Hf2Nb7C6 (P1)

This crystal was modelled from Hf3C2 (R-3m) by replacing 77.8% of the Hf by Nb in an ordered pattern.

The geometry is from PBEsol (our DFT code, 420 eV cutoff). Single-point runs followed with the hybrid HSE06 (our DFT code). Values from the machine-learned potential PET-OMAD-S follow a separate relaxation.

Computing times, on virtual CPUs of a shared AMD EPYC server
Method | k-points | One run
PBEsol (our DFT code) | 7×7×4 | 3.4 min on 1 CPU
r2SCAN (VASP) | 7×7×4 | not given
HSE06 (our DFT code) | 7×7×4 | 3.6 min on 8 CPUs
HSE03 (our DFT code) | 7×7×4 | 2 min on 8 CPUs
PET-OMAD-S | n/a | under 1 s on 1 CPU
One run is the wall time to compute the 15-atom cell from scratch, at fixed geometry with those k-points, plus any analysis of its bands, orbitals and charges, which differs between methods.

The formation energy's elemental references include diamond-cubic C. HSE06 tends to make a metal's bands too wide and its moments too large, so a GGA is often nearer to measurement. The density of states is a broadened average over interpolated bands, and can be 20% or more from the value at the Fermi level itself.

The crystal is triclinic (P1). Its primitive cell in POSCAR format:
Hf2Nb7C6
1.0
0.002 -5.4857 0.0009
-4.7495 2.7446 -0.0026
1.5797 -0.9136 -7.5029
C Nb Hf
6 7 2
Direct
0.3316 0.2772 0.8226
0.6697 0.9395 0.8224
0.9992 0.6067 0.8225
0.0024 0.394 0.1791
0.332 0.0579 0.1804
0.6656 0.7273 0.1792
0.0011 0.0002 0.0008
0.3328 0.6676 0.0012
0.9964 0.7773 0.3326
0.333 0.4402 0.3328
0.6699 0.1137 0.3316
0.6668 0.5564 0.669
0 0.2232 0.668
0.6655 0.3324 0.0007
0.3338 0.8864 0.6573

Property | PBEsol | HSE06 | PET-OMAD-S
Formation energy (eV/atom) | −0.692 | n/a | −0.673
Volume per atom (Å³) | 13.03 | n/a | 13.08
Bulk modulus (GPa) | n/a | n/a | 200
Density of states within 0.4 eV of E_F (states/eV per atom) | 0.34 | 0.23 | n/a

It has no band gap in PBEsol, and the states at the Fermi level are mainly Nb d. It has none in HSE06 or HSE03 either.

At 0 K, PET-OMAD-S finds no imaginary vibration in a supercell of 60 atoms. Its PBEsol energy of mixing from Hf3C2 and Nb3C2 in the R-3m structure is −21 meV/atom.